Relaxed structures: LaRhP

A uniaxial stress strained LaRhP along [110]. Positive strain is tensile. The atoms and the rest of the lattice relaxed, so that the only stress is the imposed one.

LaRhP (I41md), relaxed in r2SCAN+rVV10 (our DFT code):
{"group": "I4_1md", "cell": {"a": 4.127, "c": 14.33}, "sites": [["La", "4a", 0, 0, 0.9998], ["P", "4a", 0, 0, 0.4203], ["Rh", "4a", 0, 0, 0.5872]]}

LaRhP (I41md), relaxed in HISS+SOC (our DFT code):
{"group": "I4_1md", "cell": {"a": 4.103, "c": 14.411}, "sites": [["La", "4a", 0, 0, 0], ["P", "4a", 0, 0, 0.4206], ["Rh", "4a", 0, 0, 0.5867]]}

LaRhP (I41md), relaxed in optB88-vdW (CP2K):
{"group": "I4_1md", "cell": {"a": 4.169, "c": 14.523}, "sites": [["La", "4a", 0, 0, 0], ["P", "4a", 0, 0, 0.4203], ["Rh", "4a", 0, 0, 0.587]]}

LaRhP (I41md), -0.8% uniaxial strain along [110], relaxed in r2SCAN (our DFT code):
{"group": "Fdd2", "cell": {"a": 5.814, "b": 5.874, "c": 14.403}, "sites": [["La", "8a", 0, 0, 0.0002], ["P", "8a", 0, 0, 0.5796], ["Rh", "8a", 0, 0, 0.4129]]}

LaRhP (I41md), -0.8% uniaxial strain along [110], relaxed in PBEsol (our DFT code):
{"group": "Fdd2", "cell": {"a": 5.752, "b": 5.811, "c": 14.26}, "sites": [["La", "8a", 0, 0, 0.0001], ["P", "8a", 0, 0, 0.5796], ["Rh", "8a", 0, 0, 0.413]]}

LaRhP (I41md), -0.8% uniaxial strain along [110], relaxed in r2SCAN+rVV10 (our DFT code):
{"group": "Fdd2", "cell": {"a": 5.791, "b": 5.85, "c": 14.374}, "sites": [["La", "8a", 0, 0, 0.0001], ["P", "8a", 0, 0, 0.5796], ["Rh", "8a", 0, 0, 0.413]]}

LaRhP (I41md), -0.8% uniaxial strain along [110], relaxed in HSE06 (our DFT code):
{"group": "Fdd2", "cell": {"a": 5.768, "b": 5.829, "c": 14.426}, "sites": [["La", "8a", 0, 0, 0.9998], ["P", "8a", 0, 0, 0.5795], ["Rh", "8a", 0, 0, 0.4134]]}

LaRhP (I41md), -0.8% uniaxial strain along [110], relaxed in HISS+SOC (our DFT code):
{"group": "Fdd2", "cell": {"a": 5.755, "b": 5.816, "c": 14.452}, "sites": [["La", "8a", 0, 0, 0.9998], ["P", "8a", 0, 0, 0.5794], ["Rh", "8a", 0, 0, 0.4135]]}

LaRhP (I41md), -0.8% uniaxial strain along [110], relaxed in optB88-vdW (CP2K):
{"group": "Fdd2", "cell": {"a": 5.849, "b": 5.908, "c": 14.569}, "sites": [["La", "8a", 0, 0, 0.9999], ["P", "8a", 0, 0, 0.5796], ["Rh", "8a", 0, 0, 0.4132]]}

LaRhP (I41md), -1.6% uniaxial strain along [110], relaxed in r2SCAN (our DFT code):
{"group": "Fdd2", "cell": {"a": 5.767, "b": 5.888, "c": 14.447}, "sites": [["La", "8a", 0, 0, 0.0001], ["P", "8a", 0, 0, 0.5795], ["Rh", "8a", 0, 0, 0.4131]]}

LaRhP (I41md), -1.6% uniaxial strain along [110], relaxed in PBEsol (our DFT code):
{"group": "Fdd2", "cell": {"a": 5.706, "b": 5.824, "c": 14.304}, "sites": [["La", "8a", 0, 0, 0], ["P", "8a", 0, 0, 0.5795], ["Rh", "8a", 0, 0, 0.4133]]}

LaRhP (I41md), -1.6% uniaxial strain along [110], relaxed in r2SCAN+rVV10 (our DFT code):
{"group": "Fdd2", "cell": {"a": 5.744, "b": 5.862, "c": 14.418}, "sites": [["La", "8a", 0, 0, 0.9999], ["P", "8a", 0, 0, 0.5795], ["Rh", "8a", 0, 0, 0.4132]]}

LaRhP (I41md), -1.6% uniaxial strain along [110], relaxed in HSE06 (our DFT code):
{"group": "Fdd2", "cell": {"a": 5.722, "b": 5.844, "c": 14.464}, "sites": [["La", "8a", 0, 0, 0.9996], ["P", "8a", 0, 0, 0.5795], ["Rh", "8a", 0, 0, 0.4136]]}

LaRhP (I41md), -1.6% uniaxial strain along [110], relaxed in HISS+SOC (our DFT code):
{"group": "Fdd2", "cell": {"a": 5.709, "b": 5.83, "c": 14.492}, "sites": [["La", "8a", 0, 0, 0.9996], ["P", "8a", 0, 0, 0.5794], ["Rh", "8a", 0, 0, 0.4137]]}

LaRhP (I41md), -1.6% uniaxial strain along [110], relaxed in optB88-vdW (CP2K):
{"group": "Fdd2", "cell": {"a": 5.802, "b": 5.92, "c": 14.616}, "sites": [["La", "8a", 0, 0, 0.9998], ["P", "8a", 0, 0, 0.5795], ["Rh", "8a", 0, 0, 0.4134]]}

LaRhP (I41md), -2.4% uniaxial strain along [110], relaxed in r2SCAN (our DFT code):
{"group": "Fdd2", "cell": {"a": 5.721, "b": 5.902, "c": 14.491}, "sites": [["La", "8a", 0, 0, 0.9998], ["P", "8a", 0, 0, 0.5795], ["Rh", "8a", 0, 0, 0.4134]]}

LaRhP (I41md), -2.4% uniaxial strain along [110], relaxed in PBEsol (our DFT code):
{"group": "Fdd2", "cell": {"a": 5.659, "b": 5.836, "c": 14.351}, "sites": [["La", "8a", 0, 0, 0.9997], ["P", "8a", 0, 0, 0.5794], ["Rh", "8a", 0, 0, 0.4135]]}

LaRhP (I41md), -2.4% uniaxial strain along [110], relaxed in r2SCAN+rVV10 (our DFT code):
{"group": "Fdd2", "cell": {"a": 5.697, "b": 5.876, "c": 14.463}, "sites": [["La", "8a", 0, 0, 0.9997], ["P", "8a", 0, 0, 0.5795], ["Rh", "8a", 0, 0, 0.4135]]}

LaRhP (I41md), -2.4% uniaxial strain along [110], relaxed in HSE06 (our DFT code):
{"group": "Fdd2", "cell": {"a": 5.675, "b": 5.86, "c": 14.502}, "sites": [["La", "8a", 0, 0, 0.9994], ["P", "8a", 0, 0, 0.5796], ["Rh", "8a", 0, 0, 0.4138]]}

LaRhP (I41md), -2.4% uniaxial strain along [110], relaxed in HISS+SOC (our DFT code):
{"group": "Fdd2", "cell": {"a": 5.663, "b": 5.844, "c": 14.533}, "sites": [["La", "8a", 0, 0, 0.9993], ["P", "8a", 0, 0, 0.5794], ["Rh", "8a", 0, 0, 0.414]]}

LaRhP (I41md), -2.4% uniaxial strain along [110], relaxed in optB88-vdW (CP2K):
{"group": "Fdd2", "cell": {"a": 5.754, "b": 5.932, "c": 14.663}, "sites": [["La", "8a", 0, 0, 0.9997], ["P", "8a", 0, 0, 0.5794], ["Rh", "8a", 0, 0, 0.4136]]}

LaRhP (I41md), -2.4% uniaxial strain along [110], other dimensions held, relaxed in r2SCAN (our DFT code):
{"group": "Fdd2", "cell": {"a": 5.721, "b": 5.861, "c": 14.36}, "sites": [["La", "8a", 0, 0, 0.9999], ["P", "8a", 0, 0, 0.5796], ["Rh", "8a", 0, 0, 0.4132]]}

LaRhP (I41md), -2.4% uniaxial strain along [110], other dimensions held, relaxed in PBEsol (our DFT code):
{"group": "Fdd2", "cell": {"a": 5.659, "b": 5.798, "c": 14.218}, "sites": [["La", "8a", 0, 0, 0.9998], ["P", "8a", 0, 0, 0.5796], ["Rh", "8a", 0, 0, 0.4133]]}

LaRhP (I41md), -2.4% uniaxial strain along [110], other dimensions held, relaxed in r2SCAN+rVV10 (our DFT code):
{"group": "Fdd2", "cell": {"a": 5.697, "b": 5.837, "c": 14.33}, "sites": [["La", "8a", 0, 0, 0.9998], ["P", "8a", 0, 0, 0.5796], ["Rh", "8a", 0, 0, 0.4133]]}

LaRhP (I41md), -2.4% uniaxial strain along [110], other dimensions held, relaxed in HSE06 (our DFT code):
{"group": "Fdd2", "cell": {"a": 5.675, "b": 5.815, "c": 14.388}, "sites": [["La", "8a", 0, 0, 0.9995], ["P", "8a", 0, 0, 0.5796], ["Rh", "8a", 0, 0, 0.4137]]}

LaRhP (I41md), -2.4% uniaxial strain along [110], other dimensions held, relaxed in HISS+SOC (our DFT code):
{"group": "Fdd2", "cell": {"a": 5.663, "b": 5.802, "c": 14.41}, "sites": [["La", "8a", 0, 0, 0.9995], ["P", "8a", 0, 0, 0.5794], ["Rh", "8a", 0, 0, 0.4138]]}

LaRhP (I41md), -2.4% uniaxial strain along [110], other dimensions held, relaxed in optB88-vdW (CP2K):
{"group": "Fdd2", "cell": {"a": 5.754, "b": 5.896, "c": 14.523}, "sites": [["La", "8a", 0, 0, 0.9997], ["P", "8a", 0, 0, 0.5795], ["Rh", "8a", 0, 0, 0.4135]]}
